Relaxed structures: HfRuNiSi2

In HfRuNiSi2, every Ni atom was replaced by Ti, V or Ir. Each began in the structure of HfRuNiSi2, and the atoms and the lattice relaxed within its symmetry.

HfRuNiSi2 (I-4m2), relaxed in LDA (VASP):
{"group": "I-4m2", "cell": {"a": 3.76, "c": 9.805}, "sites": [["Hf", "2a", 0, 0, 0], ["Ni", "2c", 0, 0.5, 0.25], ["Ru", "2d", 0, 0.5, 0.75], ["Si", "4e", 0, 0, 0.3836]]}

HfRuNiSi2 (I-4m2), relaxed in HISS (our DFT code):
{"group": "I-4m2", "cell": {"a": 3.786, "c": 9.78}, "sites": [["Hf", "2a", 0, 0, 0], ["Ni", "2c", 0, 0.5, 0.25], ["Ru", "2d", 0, 0.5, 0.75], ["Si", "4e", 0, 0, 0.3821]]}

HfRuTiSi2 (I-4m2), relaxed in LDA (VASP):
{"group": "I-4m2", "cell": {"a": 3.786, "c": 10.607}, "sites": [["Hf", "2a", 0, 0, 0], ["Ru", "2d", 0, 0.5, 0.75], ["Si", "4e", 0, 0, 0.3937], ["Ti", "2c", 0, 0.5, 0.25]]}

HfRuTiSi2 (I-4m2), relaxed in r2SCAN (our DFT code):
{"group": "I-4m2", "cell": {"a": 3.839, "c": 10.681}, "sites": [["Hf", "2a", 0, 0, 0], ["Ru", "2d", 0, 0.5, 0.75], ["Si", "4e", 0, 0, 0.3935], ["Ti", "2c", 0, 0.5, 0.25]]}

HfRuTiSi2 (I-4m2), relaxed in HISS (our DFT code):
{"group": "I-4m2", "cell": {"a": 3.823, "c": 10.595}, "sites": [["Hf", "2a", 0, 0, 0], ["Ru", "2d", 0, 0.5, 0.75], ["Si", "4e", 0, 0, 0.3931], ["Ti", "2c", 0, 0.5, 0.25]]}

HfRuTiSi2 (I-4m2), relaxed in HSE06 (our DFT code):
{"group": "I-4m2", "cell": {"a": 3.84, "c": 10.619}, "sites": [["Hf", "2a", 0, 0, 0], ["Ru", "2d", 0, 0.5, 0.75], ["Si", "4e", 0, 0, 0.3928], ["Ti", "2c", 0, 0.5, 0.25]]}

HfRuVSi2 (I-4m2), spin-polarized, relaxed in LDA (VASP) (doubtful):
{"group": "I-4m2", "cell": {"a": 3.761, "c": 10.373}, "sites": [["Hf", "2a", 0, 0, 0], ["Ru", "2d", 0, 0.5, 0.75], ["Si", "4e", 0, 0, 0.391], ["V", "2c", 0, 0.5, 0.25]]}

HfRuVSi2 (I-4m2), spin-polarized, relaxed in r2SCAN (our DFT code) (doubtful):
{"group": "I-4m2", "cell": {"a": 3.893, "c": 10.154}, "sites": [["Hf", "2a", 0, 0, 0], ["Ru", "2d", 0, 0.5, 0.75], ["Si", "4e", 0, 0, 0.3867], ["V", "2c", 0, 0.5, 0.25]]}

HfRuVSi2 (I-4m2), spin-polarized, relaxed in HISS (our DFT code) (doubtful):
{"group": "I-4m2", "cell": {"a": 3.833, "c": 10.336}, "sites": [["Hf", "2a", 0, 0, 0], ["Ru", "2d", 0, 0.5, 0.75], ["Si", "4e", 0, 0, 0.3894], ["V", "2c", 0, 0.5, 0.25]]}

HfRuVSi2 (I-4m2), spin-polarized, relaxed in HSE06 (our DFT code) (doubtful):
{"group": "I-4m2", "cell": {"a": 3.847, "c": 10.335}, "sites": [["Hf", "2a", 0, 0, 0], ["Ru", "2d", 0, 0.5, 0.75], ["Si", "4e", 0, 0, 0.389], ["V", "2c", 0, 0.5, 0.25]]}

HfRuIrSi2 (I-4m2), relaxed in LDA (VASP):
{"group": "I-4m2", "cell": {"a": 3.979, "c": 9.452}, "sites": [["Hf", "2a", 0, 0, 0], ["Ir", "2c", 0, 0.5, 0.25], ["Ru", "2d", 0, 0.5, 0.75], ["Si", "4e", 0, 0, 0.3797]]}

HfRuIrSi2 (I-4m2), relaxed in r2SCAN (our DFT code):
{"group": "I-4m2", "cell": {"a": 4.013, "c": 9.514}, "sites": [["Hf", "2a", 0, 0, 0], ["Ir", "2c", 0, 0.5, 0.25], ["Ru", "2d", 0, 0.5, 0.75], ["Si", "4e", 0, 0, 0.379]]}

HfRuIrSi2 (I-4m2), relaxed in HISS (our DFT code):
{"group": "I-4m2", "cell": {"a": 4.0, "c": 9.418}, "sites": [["Hf", "2a", 0, 0, 0], ["Ir", "2c", 0, 0.5, 0.25], ["Ru", "2d", 0, 0.5, 0.75], ["Si", "4e", 0, 0, 0.3775]]}

HfRuIrSi2 (I-4m2), relaxed in HSE06 (our DFT code):
{"group": "I-4m2", "cell": {"a": 4.007, "c": 9.481}, "sites": [["Hf", "2a", 0, 0, 0], ["Ir", "2c", 0, 0.5, 0.25], ["Ru", "2d", 0, 0.5, 0.75], ["Si", "4e", 0, 0, 0.3781]]}

HfRuTiSi2 (I-4m2), held on the lattice of HfRuNiSi2, relaxed in PBEsol (our DFT code):
{"group": "I-4m2", "cell": {"a": 3.785, "c": 9.856}, "sites": [["Hf", "2a", 0, 0, 0], ["Ru", "2d", 0, 0.5, 0.75], ["Si", "4e", 0, 0, 0.3909], ["Ti", "2c", 0, 0.5, 0.25]]}

HfRuTiSi2 (I-4m2), held on the lattice of HfRuNiSi2, relaxed in LDA (VASP):
{"group": "I-4m2", "cell": {"a": 3.76, "c": 9.805}, "sites": [["Hf", "2a", 0, 0, 0], ["Ru", "2d", 0, 0.5, 0.75], ["Si", "4e", 0, 0, 0.391], ["Ti", "2c", 0, 0.5, 0.25]]}

HfRuTiSi2 (I-4m2), held on the lattice of HfRuNiSi2, relaxed in r2SCAN (our DFT code):
{"group": "I-4m2", "cell": {"a": 3.801, "c": 9.869}, "sites": [["Hf", "2a", 0, 0, 0], ["Ru", "2d", 0, 0.5, 0.75], ["Si", "4e", 0, 0, 0.391], ["Ti", "2c", 0, 0.5, 0.25]]}

HfRuTiSi2 (I-4m2), held on the lattice of HfRuNiSi2, relaxed in HISS (our DFT code):
{"group": "I-4m2", "cell": {"a": 3.786, "c": 9.78}, "sites": [["Hf", "2a", 0, 0, 0], ["Ru", "2d", 0, 0.5, 0.75], ["Si", "4e", 0, 0, 0.3905], ["Ti", "2c", 0, 0.5, 0.25]]}

HfRuTiSi2 (I-4m2), held on the lattice of HfRuNiSi2, relaxed in HSE06 (our DFT code):
{"group": "I-4m2", "cell": {"a": 3.797, "c": 9.846}, "sites": [["Hf", "2a", 0, 0, 0], ["Ru", "2d", 0, 0.5, 0.75], ["Si", "4e", 0, 0, 0.3905], ["Ti", "2c", 0, 0.5, 0.25]]}
